Relaxed structures: GeSiO4

A uniaxial stress strained GeSiO4 along [001]. Positive strain is tensile. Indices refer to the conventional cell of the ordered crystal (P21/c). On the tetragonal axes of the simpler crystal in which Si and Ge aren't told apart, [001] is of the type <101>. The atoms and the rest of the lattice relaxed, so that the only stress is the imposed one.

GeSiO4 (P21/c), -1% uniaxial strain along [001], relaxed in PBE (VASP):
{"group": "P2_1/c", "cell": {"a": 5.156, "b": 4.387, "c": 5.116, "beta": 113.82}, "sites": [["Ge", "2a", 0, 0, 0], ["O", "4e", 0.1632, 0.6785, 0.8626], ["O", "4e", 0.3596, 0.1997, 0.165], ["Si", "2d", 0.5, 0, 0.5]]}

GeSiO4 (P21/c), +1% uniaxial strain along [001], relaxed in PBE (VASP):
{"group": "P2_1/c", "cell": {"a": 5.182, "b": 4.35, "c": 5.219, "beta": 114.71}, "sites": [["Ge", "2a", 0, 0, 0], ["O", "4e", 0.1654, 0.6829, 0.8592], ["O", "4e", 0.3573, 0.2038, 0.1678], ["Si", "2d", 0.5, 0, 0.5]]}

GeSiO4 (P21/c), +2% uniaxial strain along [001], relaxed in PBE (VASP):
{"group": "P2_1/c", "cell": {"a": 5.195, "b": 4.333, "c": 5.271, "beta": 115.15}, "sites": [["Ge", "2a", 0, 0, 0], ["O", "4e", 0.1664, 0.685, 0.8577], ["O", "4e", 0.3562, 0.2056, 0.169], ["Si", "2d", 0.5, 0, 0.5]]}

GeSiO4 (P21/c), +2% uniaxial strain along [001], other dimensions held, relaxed in PBE (VASP):
{"group": "P2_1/c", "cell": {"a": 5.186, "b": 4.368, "c": 5.271, "beta": 114.69}, "sites": [["Ge", "2a", 0, 0, 0], ["O", "4e", 0.1654, 0.6824, 0.8587], ["O", "4e", 0.3571, 0.2033, 0.1682], ["Si", "2d", 0.5, 0, 0.5]]}
